Relaxed structures: WRu3O8

Biaxial strain was applied to WRu3O8 in the (001) plane. Positive strain is tensile. Indices refer to the conventional cell of the ordered crystal (P2/m). On the tetragonal axes of the simpler crystal in which Ru and W aren't told apart, (001) is of the type {100}. The atoms and the rest of the lattice relaxed, so that the only stress is the imposed one.

WRu3O8 (P2/m), relaxed in r2SCAN (VASP):
{"group": "P2/m", "cell": {"a": 4.582, "b": 3.055, "c": 9.208, "beta": 90.53}, "sites": [["O", "2m", 0.293, 0, 0.5971], ["O", "2m", 0.3096, 0, 0.097], ["O", "2n", 0.1889, 0.5, 0.8543], ["O", "2n", 0.2164, 0.5, 0.3485], ["Ru", "1e", 0.5, 0.5, 0], ["Ru", "2m", 0.0054, 0, 0.2366], ["W", "1h", 0.5, 0.5, 0.5]]}

WRu3O8 (P2/m), relaxed in PBEsol (GPAW):
{"group": "P2/m", "cell": {"a": 4.567, "b": 3.022, "c": 9.159, "beta": 90.55}, "sites": [["O", "2m", 0.2916, 0, 0.5992], ["O", "2m", 0.3091, 0, 0.097], ["O", "2n", 0.189, 0.5, 0.8542], ["O", "2n", 0.2135, 0.5, 0.348], ["Ru", "1e", 0.5, 0.5, 0], ["Ru", "2m", 0.0049, 0, 0.2369], ["W", "1h", 0.5, 0.5, 0.5]]}

WRu3O8 (P2/m), +1.5% biaxial strain in the (001) plane, relaxed in r2SCAN (VASP):
{"group": "P2/m", "cell": {"a": 4.652, "b": 3.1, "c": 9.003, "beta": 90.59}, "sites": [["O", "2m", 0.3027, 0, 0.6], ["O", "2m", 0.3155, 0, 0.0986], ["O", "2n", 0.1827, 0.5, 0.8565], ["O", "2n", 0.2096, 0.5, 0.35], ["Ru", "1e", 0.5, 0.5, 0], ["Ru", "2m", 0.0064, 0, 0.2362], ["W", "1h", 0.5, 0.5, 0.5]]}

WRu3O8 (P2/m), +1.5% biaxial strain in the (001) plane, relaxed in PBEsol (GPAW):
{"group": "P2/m", "cell": {"a": 4.636, "b": 3.067, "c": 8.946, "beta": 90.6}, "sites": [["O", "2m", 0.3014, 0, 0.6022], ["O", "2m", 0.3152, 0, 0.0987], ["O", "2n", 0.1824, 0.5, 0.8564], ["O", "2n", 0.2063, 0.5, 0.3494], ["Ru", "1e", 0.5, 0.5, 0], ["Ru", "2m", 0.006, 0, 0.2366], ["W", "1h", 0.5, 0.5, 0.5]]}

WRu3O8 (P2/m), +3% biaxial strain in the (001) plane, relaxed in r2SCAN (VASP):
{"group": "P2/m", "cell": {"a": 4.721, "b": 3.146, "c": 8.794, "beta": 90.62}, "sites": [["O", "2m", 0.3114, 0, 0.6027], ["O", "2m", 0.3196, 0, 0.0999], ["O", "2n", 0.1782, 0.5, 0.858], ["O", "2n", 0.204, 0.5, 0.3514], ["Ru", "1e", 0.5, 0.5, 0], ["Ru", "2m", 0.007, 0, 0.2362], ["W", "1h", 0.5, 0.5, 0.5]]}

WRu3O8 (P2/m), +3% biaxial strain in the (001) plane, relaxed in PBEsol (GPAW):
{"group": "P2/m", "cell": {"a": 4.705, "b": 3.112, "c": 8.727, "beta": 90.62}, "sites": [["O", "2m", 0.3099, 0, 0.6049], ["O", "2m", 0.3197, 0, 0.1001], ["O", "2n", 0.1776, 0.5, 0.8581], ["O", "2n", 0.2003, 0.5, 0.3508], ["Ru", "1e", 0.5, 0.5, 0], ["Ru", "2m", 0.0066, 0, 0.2366], ["W", "1h", 0.5, 0.5, 0.5]]}

WRu3O8 (P2/m), +4.5% biaxial strain in the (001) plane, relaxed in r2SCAN (VASP):
{"group": "P2/m", "cell": {"a": 4.79, "b": 3.192, "c": 8.585, "beta": 90.6}, "sites": [["O", "2m", 0.3191, 0, 0.6051], ["O", "2m", 0.322, 0, 0.1008], ["O", "2n", 0.1754, 0.5, 0.8588], ["O", "2n", 0.1996, 0.5, 0.3528], ["Ru", "1e", 0.5, 0.5, 0], ["Ru", "2m", 0.0071, 0, 0.2365], ["W", "1h", 0.5, 0.5, 0.5]]}

WRu3O8 (P2/m), +4.5% biaxial strain in the (001) plane, relaxed in PBEsol (GPAW):
{"group": "P2/m", "cell": {"a": 4.773, "b": 3.158, "c": 8.509, "beta": 90.6}, "sites": [["O", "2m", 0.3171, 0, 0.6072], ["O", "2m", 0.3226, 0, 0.1011], ["O", "2n", 0.1744, 0.5, 0.8591], ["O", "2n", 0.1958, 0.5, 0.3519], ["Ru", "1e", 0.5, 0.5, 0], ["Ru", "2m", 0.0067, 0, 0.2369], ["W", "1h", 0.5, 0.5, 0.5]]}

WRu3O8 (P2/m), +4.5% biaxial strain in the (001) plane, other dimensions held, relaxed in r2SCAN (VASP):
{"group": "P2/m", "cell": {"a": 4.79, "b": 3.192, "c": 9.207, "beta": 90.56}, "sites": [["O", "2m", 0.3081, 0, 0.5962], ["O", "2m", 0.3153, 0, 0.0969], ["O", "2n", 0.1795, 0.5, 0.8561], ["O", "2n", 0.2177, 0.5, 0.3502], ["Ru", "1e", 0.5, 0.5, 0], ["Ru", "2m", 0.0108, 0, 0.2341], ["W", "1h", 0.5, 0.5, 0.5]]}

WRu3O8 (P2/m), +4.5% biaxial strain in the (001) plane, other dimensions held, relaxed in PBEsol (GPAW):
{"group": "P2/m", "cell": {"a": 4.774, "b": 3.158, "c": 9.159, "beta": 90.57}, "sites": [["O", "2m", 0.3053, 0, 0.5986], ["O", "2m", 0.3146, 0, 0.0967], ["O", "2n", 0.1793, 0.5, 0.8551], ["O", "2n", 0.2137, 0.5, 0.3493], ["Ru", "1e", 0.5, 0.5, 0], ["Ru", "2m", 0.0096, 0, 0.2352], ["W", "1h", 0.5, 0.5, 0.5]]}
